Relaxed structures: Zr5Ir3

In Zr5Ir3, one Ir atom in 12 was replaced by Ni, Ru or Rh. All runs used one cell of 32 atoms, in which the atoms and the lattice relaxed.

Zr5Ir3 (P63/mcm), relaxed in r2SCAN:
{"group": "P6_3/mcm", "cell": {"a": 8.041, "c": 5.515}, "sites": [["Ir", "6g", 0, 0.3976, 0.75], ["Zr", "4d", "1/3", "2/3", 0], ["Zr", "6g", 0, 0.243, 0.25]]}

Zr5Ir3 (P63/mcm), relaxed in PBEsol:
{"group": "P6_3/mcm", "cell": {"a": 7.995, "c": 5.436}, "sites": [["Ir", "6g", 0, 0.3975, 0.75], ["Zr", "4d", "1/3", "2/3", 0], ["Zr", "6g", 0, 0.2429, 0.25]]}

Zr5Ir3 (P63/mcm), relaxed in r2SCAN+rVV10:
{"group": "P6_3/mcm", "cell": {"a": 8.023, "c": 5.489}, "sites": [["Ir", "6g", 0, 0.3978, 0.75], ["Zr", "4d", "1/3", "2/3", 0], ["Zr", "6g", 0, 0.2428, 0.25]]}

Ni substituting for Ir in Zr5Ir3 (P63/mcm), 1 in 12, relaxed in r2SCAN:
{"group": "Amm2", "cell": {"a": 11.002, "b": 13.886, "c": 8.054}, "sites": [["Ir", "2a", 0, 0, 0.6033], ["Ir", "4c", 0.249, 0, 0.399], ["Ir", "4d", 0, 0.1985, 0.1994], ["Ir", "4e", 0.5, 0.1992, 0.197], ["Ir", "8f", 0.253, 0.1984, 0.8009], ["Ni", "2b", 0.5, 0, 0.5975], ["Zr", "2a", 0, 0, 0.2434], ["Zr", "2b", 0.5, 0, 0.2422], ["Zr", "4c", 0.2496, 0, 0.7577], ["Zr", "4d", 0, 0.1214, 0.8783], ["Zr", "4e", 0.5, 0.1235, 0.8806], ["Zr", "8f", 0.1254, 0.1672, 0.5011], ["Zr", "8f", 0.2505, 0.1221, 0.1208], ["Zr", "8f", 0.3758, 0.163, 0.4997]]}

Ni substituting for Ir in Zr5Ir3 (P63/mcm), 1 in 12, relaxed in PBEsol:
{"group": "Amm2", "cell": {"a": 10.848, "b": 13.8, "c": 8.006}, "sites": [["Ir", "2a", 0, 0, 0.6033], ["Ir", "4c", 0.2492, 0, 0.3985], ["Ir", "4d", 0, 0.1985, 0.1994], ["Ir", "4e", 0.5, 0.1993, 0.1975], ["Ir", "8f", 0.253, 0.1985, 0.8009], ["Ni", "2b", 0.5, 0, 0.5981], ["Zr", "2a", 0, 0, 0.2429], ["Zr", "2b", 0.5, 0, 0.2427], ["Zr", "4c", 0.2502, 0, 0.7576], ["Zr", "4d", 0, 0.1213, 0.8782], ["Zr", "4e", 0.5, 0.1231, 0.8805], ["Zr", "8f", 0.1253, 0.1671, 0.5009], ["Zr", "8f", 0.2504, 0.1219, 0.1208], ["Zr", "8f", 0.3756, 0.1636, 0.4998]]}

Ru substituting for Ir in Zr5Ir3 (P63/mcm), 1 in 12, relaxed in r2SCAN:
{"group": "Amm2", "cell": {"a": 11.078, "b": 13.862, "c": 8.041}, "sites": [["Ir", "2b", 0.5, 0, 0.6021], ["Ir", "4c", 0.2514, 0, 0.3977], ["Ir", "4d", 0, 0.199, 0.1989], ["Ir", "4e", 0.5, 0.1989, 0.1989], ["Ir", "8f", 0.2499, 0.1988, 0.8016], ["Ru", "2a", 0, 0, 0.5999], ["Zr", "2a", 0, 0, 0.2421], ["Zr", "2b", 0.5, 0, 0.2426], ["Zr", "4c", 0.2513, 0, 0.7586], ["Zr", "4d", 0, 0.1206, 0.8769], ["Zr", "4e", 0.5, 0.1213, 0.8786], ["Zr", "8f", 0.1249, 0.1647, 0.5], ["Zr", "8f", 0.2494, 0.1216, 0.1216], ["Zr", "8f", 0.3748, 0.1673, 0.5003]]}

Ru substituting for Ir in Zr5Ir3 (P63/mcm), 1 in 12, relaxed in PBEsol:
{"group": "Amm2", "cell": {"a": 10.909, "b": 13.792, "c": 7.993}, "sites": [["Ir", "2b", 0.5, 0, 0.6021], ["Ir", "4c", 0.2511, 0, 0.3973], ["Ir", "4d", 0, 0.1989, 0.1989], ["Ir", "4e", 0.5, 0.1987, 0.199], ["Ir", "8f", 0.25, 0.1987, 0.8016], ["Ru", "2a", 0, 0, 0.6012], ["Zr", "2a", 0, 0, 0.2427], ["Zr", "2b", 0.5, 0, 0.2423], ["Zr", "4c", 0.251, 0, 0.7583], ["Zr", "4d", 0, 0.1203, 0.8769], ["Zr", "4e", 0.5, 0.1213, 0.8787], ["Zr", "8f", 0.1248, 0.1652, 0.4999], ["Zr", "8f", 0.2495, 0.1214, 0.1215], ["Zr", "8f", 0.3748, 0.1671, 0.5004]]}

Rh substituting for Ir in Zr5Ir3 (P63/mcm), 1 in 12, relaxed in r2SCAN:
{"group": "Amm2", "cell": {"a": 11.031, "b": 13.906, "c": 8.052}, "sites": [["Ir", "2b", 0.5, 0, 0.6035], ["Ir", "4c", 0.2516, 0, 0.3974], ["Ir", "4d", 0, 0.199, 0.1981], ["Ir", "4e", 0.5, 0.1988, 0.199], ["Ir", "8f", 0.2484, 0.1985, 0.8013], ["Rh", "2a", 0, 0, 0.5993], ["Zr", "2a", 0, 0, 0.2409], ["Zr", "2b", 0.5, 0, 0.2437], ["Zr", "4c", 0.2515, 0, 0.7576], ["Zr", "4d", 0, 0.1224, 0.8803], ["Zr", "4e", 0.5, 0.1215, 0.8787], ["Zr", "8f", 0.1252, 0.1656, 0.4993], ["Zr", "8f", 0.25, 0.1216, 0.1216], ["Zr", "8f", 0.3749, 0.1672, 0.5005]]}

Rh substituting for Ir in Zr5Ir3 (P63/mcm), 1 in 12, relaxed in PBEsol:
{"group": "Amm2", "cell": {"a": 10.875, "b": 13.825, "c": 8.003}, "sites": [["Ir", "2b", 0.5, 0, 0.6033], ["Ir", "4c", 0.2512, 0, 0.3973], ["Ir", "4d", 0, 0.1991, 0.1983], ["Ir", "4e", 0.5, 0.1987, 0.199], ["Ir", "8f", 0.2487, 0.1985, 0.8012], ["Rh", "2a", 0, 0, 0.5999], ["Zr", "2a", 0, 0, 0.2413], ["Zr", "2b", 0.5, 0, 0.2432], ["Zr", "4c", 0.2511, 0, 0.7577], ["Zr", "4d", 0, 0.1221, 0.88], ["Zr", "4e", 0.5, 0.1214, 0.8787], ["Zr", "8f", 0.1251, 0.1659, 0.4995], ["Zr", "8f", 0.25, 0.1215, 0.1215], ["Zr", "8f", 0.3749, 0.167, 0.5004]]}

Rh substituting for Ir in Zr5Ir3 (P63/mcm), 1 in 12, relaxed in r2SCAN+rVV10:
{"group": "Amm2", "cell": {"a": 10.98, "b": 13.873, "c": 8.033}, "sites": [["Ir", "2b", 0.5, 0, 0.603], ["Ir", "4c", 0.2516, 0, 0.3977], ["Ir", "4d", 0, 0.1992, 0.1983], ["Ir", "4e", 0.5, 0.1989, 0.1992], ["Ir", "8f", 0.2486, 0.1986, 0.8011], ["Rh", "2a", 0, 0, 0.5991], ["Zr", "2a", 0, 0, 0.2409], ["Zr", "2b", 0.5, 0, 0.2433], ["Zr", "4c", 0.2514, 0, 0.7578], ["Zr", "4d", 0, 0.1222, 0.8803], ["Zr", "4e", 0.5, 0.1214, 0.8788], ["Zr", "8f", 0.1252, 0.1656, 0.4994], ["Zr", "8f", 0.2499, 0.1215, 0.1214], ["Zr", "8f", 0.3749, 0.1671, 0.5004]]}
